Nb2Co5Rh (I4/mmm)

Nb2Co5Rh was derived from NbRh3 (Pm-3m) by replacing 83.3% of the Rh by Co in an ordered pattern.

Method
r2SCAN: meta-GGA DFT (our DFT code), gave the structure
HSE06: hybrid DFT (our DFT code), relaxed for itself
PBEsol: plane-wave DFT (our DFT code), relaxed for itself

Computing times, on virtual CPUs of a shared Intel Xeon server
Method | k-points | One run
r2SCAN (our DFT code) | 10×10×10 | 3.5 min on 1 CPU
PBEsol (our DFT code) | 10×10×10 | 2.3 min on 1 CPU
HSE06 (our DFT code) | 8×8×8 | 2.5 min on 8 CPUs
RPA@r2SCAN (VASP) | n/a | not given
One run is the wall time to compute the 8-atom cell from scratch, at fixed geometry with those k-points, plus any analysis of its bands, orbitals and charges, which differs between methods. The RPA's time for a cell covers about twenty starts of its program, on the primitive cell and several k-meshes, which count as one run.

The properties listed below are for a state with no moment on Co. HSE06 tends to make a metal's bands too wide and its moments too large, so a GGA is often nearer to measurement. The density of states is a broadened average over interpolated bands, and can be 20% or more from the value at the Fermi level itself.

Structure
The crystal is tetragonal (I4/mmm). Its primitive cell in POSCAR format:
Nb2Co5Rh
1.0
3.6658 0 3.6351
0 3.6658 3.6351
-3.6658 0 3.6351
Nb Co Rh
2 5 1
Direct
0 0 0
0.5 0 0.5
0 0.5 0
0.5 0.5 0.5
0.5 0 0
0 0 0.5
0 0.5 0.5
0.5 0.5 0

Properties
Formation energy (eV/atom): r2SCAN gives −0.068, HSE06 gives 0.172, PBEsol gives −0.239
Volume per atom (Å³): r2SCAN gives 12.21, HSE06 gives 12.03, PBEsol gives 12.05
Bulk modulus (GPa): PBEsol gives 264
Density of states within 0.4 eV of E_F (states/eV per atom): r2SCAN gives 0.82, HSE06 gives 0.41, PBEsol gives 1.02
Shear modulus (GPa): PBEsol gives 148
Debye temperature from elasticity (K): PBEsol gives 554

It has no band gap in r2SCAN, and the states at the Fermi level are mainly Co d. It has none in HSE06 either.

Stability
At 0 K, r2SCAN finds no imaginary vibration at the zone centre. Its r2SCAN energy of mixing from NbRh3 and NbCo3 in the Pm-3m structure is +27 meV/atom. The RPA's numerical error is about 5 meV per atom in a crystal with a clear gap and 15 in one without, or at times three times that, so it doesn't resolve smaller differences. Its formation energies count from magnetic elements whose own energies can be 0.1 to 0.2 eV per atom off. In RPA@r2SCAN (VASP), at the r2SCAN geometry, this crystal's formation energy from the elements is −0.129 eV/atom, and its energy of mixing from NbRh3 and NbCo3 in the Pm-3m structure is 22.4 meV/atom.